Crystal record: SrCuGe2 (R-3m)

SrCuGe2 was derived from SrNiGe2 (R-3m) by replacing Ni by Cu.

Method
Our DFT code relaxed the cell in r2SCAN, with our DFT code's soft PAW datasets, plane waves to 500 eV, Gaussian smearing of 0.1 eV. A copy was also relaxed with PBEsol (our DFT code).

Computing times, on virtual CPUs of a shared Intel Xeon server
Method | k-points | One run
r2SCAN (our DFT code) | 10×10×10 | 86 s on 1 CPU
PBEsol (our DFT code) | 10×10×10 | 72 s on 1 CPU
r2SCAN+rVV10 (VASP) | 10×10×10 | not given
HSE06 (our DFT code) | 8×8×8 | 78 s on 4 CPUs
HISS+SOC (our DFT code) | 8×8×8 | 3.5 min on 16 CPUs
One run is the wall time to compute the 4-atom cell from scratch, at fixed geometry with those k-points, plus any analysis of its bands, orbitals and charges, which differs between methods.

The plasma energy is the unscreened one, from the bands' slopes on the Fermi surface, which was sampled on a fine grid of its own, and not on the k-mesh. It is not the plasmon's energy, which is shifted by transitions between bands. Among metals that have been measured, Drude fits to optical data mostly come within 10% of such values for simple and noble metals. They are up to about 40% lower for transition metals and their compounds, and lower still for strongly correlated ones. The mean over directions is a root mean square. The resistivity is only the part that phonons cause in a perfect, ordered crystal, by the Boltzmann equation with harmonic phonons and no thermal expansion. In tests, half of 74 compounds measured 1.1 to 2 times r2SCAN's value, or 1.2 to 2.1 times PBEsol's, in part from their defects. A quarter measured more, carbides often several times as much, and a few about a third less than was computed. The mean over directions is the inverse of the mean conductivity, and is near a polycrystal's value.

Structure
The crystal is trigonal (R-3m). Its primitive cell in fractional coordinates:
a, b, c = 4.097, 4.097, 6.274 Å; α, β, γ = 109.06°, 109.06°, 60°
Cu 0.5 0.5 0.5
Ge 0.2132 0.2132 0.6397
Ge 0.7868 0.7868 0.3603
Sr 0 0 0

Properties
Method | Formation energy (eV/atom) | Volume per atom (Å³) | Resistivity from phonons at 300 K (mean over directions), in μΩ cm | Drude plasma energy (mean over directions), in eV
r2SCAN | −0.362 | 21.12 | 24.9 | 4.57
PBEsol | −0.382 | 20.60 | 20.5 | 4.76

It has no band gap in r2SCAN. It has none in HSE06 or HISS+SOC either.

Stability
At 0 K, r2SCAN finds no imaginary vibration in a supercell of 256 atoms.